Orthorhombic PbMnO2 from first principles

This crystal was built from BaNiO2 (Cmcm) by replacing Ba by Pb, then replacing Ni by Mn.

Method
Our DFT code relaxed the cell in r2SCAN, with our DFT code's soft PAW datasets, plane waves to 500 eV, Gaussian smearing of 0.1 eV. A copy was also relaxed with PBEsol (our DFT code) and the machine-learned potential MACE-MPA-0.

Computing times, on virtual CPUs of a shared AMD EPYC server
Method | k-points | One run
r2SCAN (our DFT code) | 8×8×7 | 3.3 min on 1 CPU
r2SCAN (VASP) | 8×8×7 | not given
PBEsol (our DFT code) | 8×8×7 | 90 s on 1 CPU
r2SCAN (our DFT code, second run) | 8×8×7 | 1.7 min on 2 CPUs
HISS (our DFT code) | 4×4×4 | 2.9 min on 2 CPUs
HSE06 (our DFT code) | 8×8×7 | 3.6 min on 16 CPUs
MACE-MPA-0 | n/a | under 1 s on 1 CPU
PBEsol+DMFT (w2dynamics) | 8×8×6 | not given
One run is the wall time to compute the 8-atom cell from scratch, at fixed geometry with those k-points, plus any analysis of its bands, orbitals and charges, which differs between methods. DMFT's k-points and times are for primitive cells, which can have fewer atoms, and one run covers its bands and all the iterations of its loop.

A machine-learned potential finds that this structure, once disturbed, distorts and gains at least 91 meV per atom. The formation energy's elemental references include antiferromagnetic fcc Mn. The density of states is a broadened average over interpolated bands, and can be 20% or more from the value at the Fermi level itself. Bulk PbMnO2 was computed with parallel spins. At its relaxed geometry under PBEsol, the lower of two antiparallel starts ends about 75 meV per magnetic atom lower, so the moment, gap and stability given are not the ground state's.

Structure
data_PbMnO2
_symmetry_space_group_name_H-M 'Cmcm'
_symmetry_Int_Tables_number 63
_cell_length_a 5.758
_cell_length_b 8.857
_cell_length_c 5.594
_cell_angle_alpha 90
_cell_angle_beta 90
_cell_angle_gamma 90
loop_
_atom_site_label
_atom_site_fract_x
_atom_site_fract_y
_atom_site_fract_z
O1 0.2192 0.0064 0.75
Mn1 0 0 0
Pb1 0 0.6777 0.25

Properties
Property | Method and value
Formation energy (eV/atom) | r2SCAN gives −1.397, PBEsol gives −1.150
Spin moment per atom (μB) | r2SCAN gives 0.76, PBEsol gives 0.76
Volume per atom (Å³) | r2SCAN gives 17.83, PBEsol gives 17.20, MACE-MPA-0 gives 19.87
Density of states at E_F (states/eV per atom) | r2SCAN gives 0.18, PBEsol gives 0.13
Highest phonon at Γ (cm⁻¹) | PBEsol gives 597, MACE-MPA-0 gives 527

It has no band gap in r2SCAN, and the states at the Fermi level are mainly Pb p and Mn d. It has none in HSE06 either. Dynamical mean-field theory (PBEsol+DMFT in w2dynamics; U = 6.8 eV and J = 0.76 eV on Mn d; a static U of 8 eV on O p) describes the paramagnet at 600 K. Such results depend on U and J, and some true Mott insulators stay metals. The paramagnet is a bad metal with frozen moments, and no quasiparticles at the Fermi level. It has unscreened d moments of up to 3.6 μB.

Stability
At 0 K, PBEsol finds a vibration that is very soft or unstable.